Relaxed structures from a DFT study of Mg on Hf's site in HfZrO4 (Cmmm)

They can include metastable forms and reference structures, such as a clean host or a free molecule. Learned potentials proposed many of the starting structures, and made any amorphous part.

A periodic cell (Hf11MgO48Zr12, charge +1, net moment 1 μB), relaxed in HSE06:
72
Lattice="6.855 -6.8707 0 -6.855 -6.8707 0 0 0 -9.7154" pbc="T T T"
O -1.327 -10.34 -9.679
O -2.191 -6.858 -9.703
O 4.67 -6.857 -9.714
O -5.4 -6.283 -8.969
O 0.51 -12.545 -8.293
Zr 0.028 -10.107 -8.121
O 3.408 -8.968 -8.094
O -3.461 -8.927 -8.125
O -0.034 -8.152 -8.105
Zr 3.428 -6.856 -8.126
O -0.041 -5.542 -8.095
O -3.389 -4.761 -8.098
O 3.403 -4.748 -8.1
Zr 0 -3.389 -8.109
O -0.047 -1.349 -8.085
Zr -3.291 -6.84 -7.968
O -1.319 -10.377 -6.549
O 1.333 -10.311 -6.51
Hf 3.435 -10.286 -6.475
O -4.748 -6.915 -6.461
O 2.114 -6.865 -6.465
Hf 0.071 -6.822 -6.452
O 4.809 -6.824 -6.516
O -1.336 -3.445 -6.465
O 1.334 -3.448 -6.476
Hf 3.416 -3.432 -6.489
O -2.076 -6.854 -6.432
Hf 0.008 -0.203 -6.399
O 0.042 -12.463 -4.893
Zr -0.008 -10.374 -4.88
O -3.413 -8.966 -4.87
O 3.448 -8.967 -4.858
O 0.014 -8.235 -4.901
Zr -3.507 -6.862 -4.864
Zr 3.49 -6.854 -4.867
O -3.453 -4.767 -4.865
O 3.445 -4.751 -4.869
O 0.027 -5.577 -4.838
Zr -0.01 -3.506 -4.847
O 0.026 -1.38 -4.83
Hf -3.431 -10.298 -3.251
O -1.336 -10.31 -3.257
O 1.322 -10.31 -3.253
O -2.037 -6.884 -3.318
O 2.13 -6.886 -3.266
O 1.344 -3.471 -3.255
Hf 3.415 -10.298 -3.244
Hf 0.1 -6.978 -3.245
O -4.705 -6.863 -3.192
O 4.783 -6.859 -3.242
Hf -6.83 -6.848 -3.153
O -1.35 -3.48 -3.249
Zr -3.191 -6.861 -1.777
O -0.045 -5.574 -1.667
O 0.032 -1.39 -1.695
O -0.014 -12.427 -1.625
Zr -0.009 -10.409 -1.619
O 3.433 -8.978 -1.633
O -3.454 -8.925 -1.598
O -0.058 -8.21 -1.599
Zr 3.453 -6.855 -1.616
O -3.466 -4.8 -1.597
O 3.436 -4.743 -1.633
Zr 0.009 -3.415 -1.635
Mg 6.571 -7.108 -0.13
O 1.34 -10.273 -0.001
Hf 3.446 -10.281 -0.006
O 2.052 -6.853 -0.016
Hf 0.005 -6.795 -0.043
O 1.335 -3.465 -0.007
O -1.335 -3.435 -0.018
Hf 3.425 -3.439 -0.004

A periodic cell (Hf11MgO48Zr12), relaxed in DD-RSH-CAM:
72
Lattice="6.855 -6.8707 0 -6.855 -6.8707 0 0 0 -9.7154" pbc="T T T"
O -1.317 -10.339 -9.687
O -2.238 -6.863 -9.711
O 4.68 -6.858 -9.708
O -5.35 -6.334 -8.974
O 0.448 -12.547 -8.224
Zr 0.069 -10.215 -8.131
O 3.413 -8.969 -8.101
O -3.473 -8.939 -8.123
O -0.003 -8.204 -8.112
Zr 3.411 -6.862 -8.132
O -0.036 -5.575 -8.105
O -3.363 -4.728 -8.073
O 3.406 -4.746 -8.107
Zr -0.001 -3.411 -8.102
Zr -3.441 -6.818 -8.029
O -0.112 -1.413 -8.031
O -1.307 -10.384 -6.553
Hf -3.429 -10.296 -6.498
O 1.343 -10.297 -6.486
Hf 3.45 -10.282 -6.472
Hf 0.022 -6.857 -6.471
O 2.094 -6.868 -6.468
O -2.128 -6.847 -6.488
O 4.769 -6.819 -6.516
O -1.328 -3.47 -6.453
O 1.342 -3.461 -6.475
Hf -0.009 -0.146 -6.466
O -4.766 -6.918 -6.414
O 0.006 -12.445 -4.88
Zr -0.007 -10.375 -4.88
O -3.402 -8.971 -4.873
O 3.452 -8.96 -4.854
O -0.013 -8.224 -4.891
Zr -3.469 -6.861 -4.887
Zr 3.465 -6.851 -4.874
O 0.012 -5.575 -4.858
O -3.442 -4.758 -4.859
O 3.439 -4.747 -4.869
Zr 0 -3.479 -4.853
O 0.007 -1.368 -4.863
Hf -3.426 -10.296 -3.252
O -1.337 -10.304 -3.259
O 1.326 -10.299 -3.258
O -2.05 -6.872 -3.292
O 2.126 -6.877 -3.259
O 1.343 -3.463 -3.25
Hf 3.422 -10.287 -3.245
Hf -6.841 -6.869 -3.174
O -4.715 -6.873 -3.222
Hf 0.094 -6.941 -3.248
O 4.765 -6.87 -3.248
O -1.337 -3.462 -3.25
Zr -3.239 -6.852 -1.786
O -0.029 -12.405 -1.683
O 0.016 -1.371 -1.664
Zr -0.009 -10.407 -1.63
O 3.447 -8.979 -1.625
O -3.453 -8.934 -1.607
O -0.055 -8.2 -1.618
Zr 3.476 -6.86 -1.607
O -0.037 -5.576 -1.648
O -3.451 -4.783 -1.618
O 3.442 -4.741 -1.633
Zr 0.007 -3.394 -1.629
Mg 6.639 -7.033 -0.058
Hf -3.423 -10.301 -0.004
O 1.35 -10.269 -0.029
O 2.053 -6.862 -0.026
Hf -0.006 -6.84 -0.034
O -1.328 -3.456 -0.021
O 1.334 -3.453 -0.008
Hf -3.407 -3.429 -0.003

A periodic cell (Hf11MgO48Zr12, charge -2), relaxed in DD-RSH-CAM:
72
Lattice="6.855 -6.8707 0 -6.855 -6.8707 0 0 0 -9.7154" pbc="T T T"
Mg 0 -13.726 -9.714
Zr 0.001 -10.371 -8.098
O -3.435 -8.987 -8.094
O 3.436 -8.987 -8.095
O 0.001 -8.202 -8.096
Zr -3.485 -6.873 -8.129
Zr 3.484 -6.872 -8.124
O 0.001 -5.544 -8.097
O -3.434 -4.758 -8.094
O 3.435 -4.757 -8.095
Zr 0.001 -3.365 -8.098
O 0.001 -12.376 -8.039
O 0.002 -1.37 -8.031
O -1.337 -10.289 -6.469
O 1.339 -10.289 -6.47
O -4.745 -6.871 -6.468
O -2.099 -6.872 -6.479
Hf 0 -6.869 -6.493
O 2.1 -6.872 -6.479
O 4.747 -6.872 -6.466
Hf 6.854 -6.869 -6.531
O -1.338 -3.457 -6.469
O 1.34 -3.457 -6.469
Hf -3.426 -3.437 -6.478
Hf 3.428 -3.437 -6.478
O 0.001 -12.406 -4.86
Zr 0.001 -10.326 -4.858
O -3.433 -8.983 -4.858
O 3.434 -8.983 -4.858
O 0 -8.202 -4.858
Zr -3.405 -6.873 -4.859
Zr 3.407 -6.872 -4.856
O 0 -5.544 -4.858
O -3.432 -4.761 -4.859
O 3.434 -4.762 -4.858
Zr 0.001 -3.417 -4.859
O 0.001 -1.339 -4.858
O -1.337 -10.29 -3.247
O 1.338 -10.29 -3.247
O -4.744 -6.87 -3.249
O -2.099 -6.872 -3.237
Hf 0.002 -6.872 -3.224
O 2.1 -6.872 -3.238
O 4.748 -6.871 -3.249
O -1.338 -3.458 -3.248
O 1.339 -3.458 -3.248
Hf -3.427 -3.437 -3.238
Hf 3.427 -3.438 -3.238
Hf 0.003 -0.002 -3.182
O 0 -12.378 -1.676
O 0 -1.371 -1.687
Zr 0 -10.373 -1.617
O -3.433 -8.988 -1.623
O 3.435 -8.987 -1.622
O 0.001 -8.203 -1.621
Zr -3.482 -6.873 -1.588
Zr 3.486 -6.872 -1.589
O 0 -5.543 -1.62
O -3.432 -4.757 -1.621
O 3.435 -4.757 -1.621
Zr 0.001 -3.371 -1.617
O -1.336 -10.299 -0.001
O 1.338 -10.299 0
O -4.727 -6.871 0
O -2.097 -6.873 0
Hf 0.002 -6.872 0.001
O 2.101 -6.873 -0.001
O 4.727 -6.872 -0.001
Hf -3.427 -3.437 0
O -1.336 -3.445 0
O 1.337 -3.446 -0.001
Hf 3.428 -3.436 0

A periodic cell (Hf11MgO48Zr12, charge -1, net moment 1 μB), relaxed in DD-RSH-CAM:
72
Lattice="6.855 -6.8707 0 -6.855 -6.8707 0 0 0 -9.7154" pbc="T T T"
O -1.328 -10.3 -9.694
O 1.329 -10.299 -9.694
O -4.734 -6.863 -9.703
O 4.736 -6.864 -9.703
O 0.001 -12.401 -8.113
Zr 0.001 -10.135 -8.105
O -3.424 -8.987 -8.091
O 3.426 -8.987 -8.092
O 0.001 -8.146 -8.1
Zr -3.465 -6.876 -8.127
Zr 3.467 -6.876 -8.126
O 0.001 -5.528 -8.093
O -3.426 -4.761 -8.097
O 3.428 -4.761 -8.096
Zr 0.001 -3.375 -8.098
O 0.001 -1.366 -8.032
O -1.324 -10.312 -6.503
O 1.326 -10.313 -6.503
O -2.097 -6.862 -6.471
O 2.098 -6.862 -6.471
O -4.775 -6.849 -6.487
Hf 0.001 -6.82 -6.466
O 4.777 -6.849 -6.487
O -1.334 -3.456 -6.463
O 1.336 -3.456 -6.463
Hf -3.422 -3.447 -6.479
Hf 3.423 -3.447 -6.479
Hf 0.001 -0.14 -6.419
O 0.001 -12.43 -4.864
Zr 0.001 -10.354 -4.861
O -3.432 -8.979 -4.87
O 3.433 -8.979 -4.87
O 0.001 -8.213 -4.883
Zr -3.404 -6.869 -4.852
Zr 3.405 -6.869 -4.852
O -3.439 -4.761 -4.855
O 3.441 -4.762 -4.855
O 0.001 -5.556 -4.838
Zr 0.001 -3.472 -4.844
O 0.001 -1.368 -4.832
Hf 0.001 -13.726 -3.16
Hf -3.424 -10.298 -3.24
O -1.33 -10.294 -3.25
O 1.331 -10.294 -3.25
Hf 3.425 -10.298 -3.24
O -4.752 -6.876 -3.246
O -2.101 -6.884 -3.244
Hf 0.001 -6.933 -3.222
O 2.102 -6.884 -3.244
O 4.754 -6.876 -3.246
O -1.339 -3.456 -3.248
O 1.341 -3.456 -3.248
O 0.001 -12.385 -1.663
O 0.001 -1.375 -1.684
Zr 0.001 -10.38 -1.616
O -3.433 -8.984 -1.617
O 3.435 -8.984 -1.617
O 0 -8.202 -1.596
Zr -3.486 -6.87 -1.591
Zr 3.487 -6.869 -1.591
O 0.001 -5.546 -1.65
O -3.442 -4.756 -1.626
O 3.444 -4.755 -1.626
Zr 0.001 -3.378 -1.624
O -2.095 -6.86 -0.003
O 2.098 -6.86 -0.003
Hf 0.001 -6.795 -0.033
Hf -3.421 -3.442 -0.001
O -1.332 -3.448 -0.002
O 1.334 -3.448 -0.002
Hf 3.422 -3.442 -0.001
Mg 0.001 -0.094 -0.045

A periodic cell (Hf11MgO48Zr12, charge +2), relaxed in DD-RSH-CAM:
72
Lattice="6.855 -6.8707 0 -6.855 -6.8707 0 0 0 -9.7154" pbc="T T T"
O -1.302 -10.337 -9.686
O -2.211 -6.874 -9.688
O -1.3 -3.393 -9.686
O -5.765 -6.833 -8.709
O 0.292 -1.06 -8.258
O 0.359 -12.617 -8.173
Zr 0.077 -10.154 -8.132
O 3.391 -8.983 -8.104
O -3.46 -8.94 -8.124
O -0.016 -8.182 -8.101
Zr 3.375 -6.869 -8.13
O -0.019 -5.567 -8.103
O -3.457 -4.797 -8.121
O 3.391 -4.756 -8.103
Zr 0.074 -3.599 -8.133
Zr -3.31 -6.869 -7.939
O -1.292 -10.384 -6.555
O -1.292 -3.356 -6.555
Hf -3.41 -10.313 -6.49
O 1.341 -10.302 -6.49
O -2.074 -6.872 -6.453
O 2.106 -6.872 -6.454
O 4.801 -6.872 -6.53
Hf -3.409 -3.424 -6.489
O 1.339 -3.424 -6.498
O -4.747 -6.89 -6.408
Hf 0.073 -6.872 -6.437
Hf 6.833 -6.872 -6.292
Zr -0.009 -10.291 -4.869
O -3.395 -8.976 -4.875
O 3.453 -8.98 -4.872
O 0.003 -8.201 -4.876
Zr -3.488 -6.871 -4.851
Zr 3.492 -6.87 -4.861
O 0.005 -5.545 -4.881
O -3.402 -4.769 -4.88
O 3.451 -4.76 -4.879
Zr -0.009 -3.453 -4.87
O 0.017 -12.414 -4.84
O 0.018 -1.333 -4.833
O -1.328 -10.296 -3.259
O 1.327 -10.308 -3.265
Hf 3.425 -10.306 -3.256
O -2.039 -6.871 -3.299
O 2.113 -6.87 -3.288
O -1.331 -3.462 -3.262
O 1.331 -3.451 -3.268
Hf 3.427 -3.439 -3.257
O -4.703 -6.867 -3.195
Hf 0.082 -6.875 -3.248
O 4.767 -6.868 -3.229
Hf -6.829 -6.871 -3.147
Zr -3.199 -6.871 -1.773
O -0.001 -1.365 -1.678
O -0.007 -12.406 -1.648
Zr 0.001 -10.383 -1.637
O 3.432 -8.991 -1.643
O -3.442 -8.937 -1.606
O -0.055 -8.19 -1.639
Zr 3.395 -6.867 -1.628
O -0.058 -5.562 -1.632
O -3.437 -4.804 -1.603
O 3.43 -4.75 -1.638
Zr 0.006 -3.391 -1.645
Mg 6.429 -6.922 -0.29
Hf -0.02 -6.883 -0.065
Hf -3.4 -10.318 -0.014
O 1.348 -10.275 -0.027
O 2.016 -6.872 -0.019
O 4.593 -6.869 -0.006
O 1.347 -3.465 -0.024
Hf -3.399 -3.42 -0.016

A periodic cell (Hf11MgO48Zr12, charge +1, net moment 1 μB), relaxed in DD-RSH-CAM:
72
Lattice="6.855 -6.8707 0 -6.855 -6.8707 0 0 0 -9.7154" pbc="T T T"
O -1.317 -10.327 -9.68
O -2.203 -6.858 -9.704
O -5.474 -6.263 -8.945
O 0.439 -12.535 -8.271
Zr 0.036 -10.103 -8.12
O 3.41 -8.973 -8.096
O -3.453 -8.925 -8.121
O -0.024 -8.149 -8.105
Zr 3.428 -6.858 -8.125
O -0.038 -5.547 -8.097
O -3.391 -4.762 -8.098
O 3.412 -4.745 -8.103
Zr 0.004 -3.391 -8.109
O -0.044 -1.36 -8.075
Zr -3.28 -6.833 -7.962
O -1.31 -10.365 -6.548
O 1.334 -10.302 -6.508
Hf 3.439 -10.289 -6.475
O -4.742 -6.91 -6.468
O 2.121 -6.865 -6.466
Hf 0.078 -6.824 -6.452
O 4.8 -6.834 -6.511
O -1.328 -3.453 -6.463
O 1.335 -3.453 -6.476
Hf 3.42 -3.435 -6.49
O -2.077 -6.856 -6.437
Hf 0.002 -0.206 -6.404
O 0.041 -12.467 -4.893
Zr 0 -10.376 -4.881
O -3.417 -8.968 -4.872
O 3.452 -8.97 -4.858
O 0.019 -8.229 -4.897
Zr -3.51 -6.864 -4.867
Zr 3.488 -6.855 -4.864
O -3.452 -4.768 -4.866
O 3.449 -4.75 -4.87
O 0.033 -5.576 -4.843
Zr -0.004 -3.504 -4.846
O 0.029 -1.379 -4.832
Hf -3.425 -10.302 -3.252
O -1.328 -10.309 -3.26
O 1.321 -10.313 -3.252
O -2.039 -6.882 -3.323
O 2.134 -6.885 -3.265
O -1.343 -3.48 -3.251
O 1.344 -3.469 -3.252
Hf 3.416 -10.301 -3.246
Hf 0.102 -6.968 -3.248
O -4.693 -6.867 -3.194
O 4.777 -6.862 -3.24
Hf -6.831 -6.85 -3.154
Zr -3.18 -6.864 -1.782
O -0.044 -5.574 -1.663
O 0.021 -1.386 -1.691
O -0.016 -12.425 -1.634
Zr -0.008 -10.408 -1.62
O 3.432 -8.983 -1.634
O -3.441 -8.927 -1.605
O -0.053 -8.202 -1.606
Zr 3.449 -6.855 -1.617
O -3.456 -4.803 -1.601
O 3.438 -4.74 -1.631
Zr 0.011 -3.411 -1.636
Mg 6.544 -7.116 -0.125
Hf -3.425 -10.305 -0.004
O 1.339 -10.28 -0.003
O 2.055 -6.853 -0.015
O 4.654 -6.868 -0.002
Hf 0.01 -6.799 -0.043
O 1.336 -3.458 -0.009
Hf -3.405 -3.414 -0.008
O -1.328 -3.438 -0.019
